Crystal record: LaAlF6 (Fm-3m)

This crystal was modelled from LaFeF6 (Fm-3m) by replacing Fe by Al.

Method
We optimised the atoms and lattice with plane-wave PBEsol in our DFT code, keeping the symmetry. We then ran G0W0@HSE06 (VASP) on the result. For comparison we relaxed it with the machine-learned potential PET-OMat-S.

Computing times, on virtual CPUs of a shared AMD EPYC server
Method | k-points | One run
PBEsol (our DFT code) | 7×7×7 | 12 s on 1 CPU
r2SCAN (our DFT code) | 7×7×7 | 11 s on 1 CPU
DD-r2SCANH (our DFT code) | 4×4×4 | 57 s on 1 CPU
HSE06 (our DFT code) | 7×7×7 | 27 s on 4 CPUs
HSE06 (VASP) | 6×6×6 | not given
G0W0@HSE06 (VASP) | 3×3×3 | not given
evGW0@r2SCAN (VASP) | 3×3×3 | not given
G0W0+BSE (VASP) | 4×4×4 | not given
PET-OMat-S | n/a | under 1 s on 1 CPU
One run is the wall time to compute the 8-atom cell from scratch, at fixed geometry with those k-points, plus any analysis of its bands, orbitals and charges, which differs between methods. HSE06 (VASP) takes its exact exchange from every second k-point along each axis. One run of DD-r2SCANH (our DFT code) leaves out the run for its permittivity. The time of a method with +BSE in its name includes its semilocal bands and screening, but not the run whose gap it borrows.

The G0W0@HSE06 gap is rough, as its basis and k-mesh aren't fully converged.

Structure
The crystal is cubic (Fm-3m). Its primitive cell in extended XYZ format, in Å:
8
Lattice="0 4.1291 4.1291 4.1291 0 4.1291 4.1291 4.1291 0" pbc="T T T"
F 2.314 4.129 4.129
F 5.944 4.129 4.129
F 4.129 2.314 4.129
F 4.129 5.944 4.129
F 4.129 4.129 2.314
F 4.129 4.129 5.944
Al 4.129 4.129 4.129
La 0 0 0

Stability
At 0 K, PBEsol finds no imaginary vibration at the zone centre, though r2SCAN in our DFT code finds it unstable, with imaginary vibration at the zone centre (down to 27i cm⁻¹).

Properties
Band gap (eV): PBEsol gives 6.56, G0W0@HSE06 gives 11.62
Formation energy (eV/atom): PBEsol gives −3.814
Volume per atom (Å³): PBEsol gives 17.60, PET-OMat-S gives 18.06
Bulk modulus (GPa): PBEsol gives 86, PET-OMat-S gives 81
Shear modulus (GPa): PBEsol gives 33, PET-OMat-S gives 32
Highest TO phonon at Γ (cm⁻¹): PBEsol gives 622, PET-OMat-S gives 615

In PBEsol the gap is direct; the valence edge is mainly F p; the conduction edge is mainly La f. The self-consistent evGW0@r2SCAN in the program VASP gives a band gap of 11.61 eV.